Computed properties of Ti2RuSi2 (Immm)

Ti2RuSi2 was modelled from Ti2IrSi2 (Immm) by replacing Ir by Ru.

Structure relaxed by r2SCAN in our DFT code. Relaxed separately: the hybrid HSE06 (our DFT code), PBEsol (our DFT code) and the machine-learned potential PET-OMat-S.

Computing times, on virtual CPUs of a shared AMD EPYC server
Method | k-points | One run
r2SCAN (our DFT code) | 11×11×11 | 52 s on 1 CPU
r2SCAN (VASP) | 11×11×11 | not given
PBEsol (our DFT code) | 11×11×11 | 31 s on 1 CPU
r2SCAN+SOC (our DFT code) | 11×11×11 | 1.9 min on 1 CPU
TM (VASP) | 11×11×11 | not given
HSE06 (our DFT code) | 9×9×9 | 71 s on 4 CPUs
PET-OMat-S | n/a | under 1 s on 1 CPU
PBEsol+DMFT (w2dynamics) | 10×10×10 | not given
One run is the wall time to compute the 5-atom cell from scratch, at fixed geometry with those k-points, plus any analysis of its bands, orbitals and charges, which differs between methods. DMFT's k-points and times are for primitive cells, which can have fewer atoms, and one run covers its bands and all the iterations of its loop.

HSE06 tends to make a metal's bands too wide and its moments too large, so a GGA is often nearer to measurement. The density of states is a broadened average over interpolated bands, and can be 20% or more from the value at the Fermi level itself.

The crystal is orthorhombic (Immm). Its primitive cell in POSCAR format:
Ti2RuSi2
1.0
-2.5448 -1.8872 3.8167
2.5448 1.8872 3.8167
-2.5453 1.8865 -3.8167
Si Ti Ru
2 2 1
Direct
0.273 0 0.273
0.727 0 0.727
0.296 0.296 0
0.704 0.704 0
0 0.5 0.5

Property | r2SCAN | HSE06 | PBEsol | PET-OMat-S
Formation energy (eV/atom) | −0.769 | −0.818 | −0.779 | −0.725
Volume per atom (Å³) | 14.66 | 14.49 | 14.46 | 14.86
Bulk modulus (GPa) | n/a | 194 | 185 | 171
Density of states at E_F (states/eV per atom) | 0.62 | 0.49 | 0.65 | n/a
Shear modulus (GPa) | n/a | 102 | 96 | 86
Debye temperature from elasticity (K) | n/a | 570 | 555 | 526
Highest phonon at Γ (cm⁻¹) | 509 | 517 | 514 | 495

It has no band gap in r2SCAN, and the states at the Fermi level are mainly Ti d and Ru d. It has none in HSE06 either. Dynamical mean-field theory (PBEsol+DMFT in w2dynamics; U = 4.7 eV and J = 0.62 eV on Ru d; U = 3.7 eV and J = 0.57 eV on Ti d) describes the paramagnet at 600 K. Such results depend on U and J. The paramagnet is a Fermi liquid. It has a mass enhancement of 1.2 and no large unscreened d moment.

At 0 K, r2SCAN finds no imaginary vibration at the zone centre.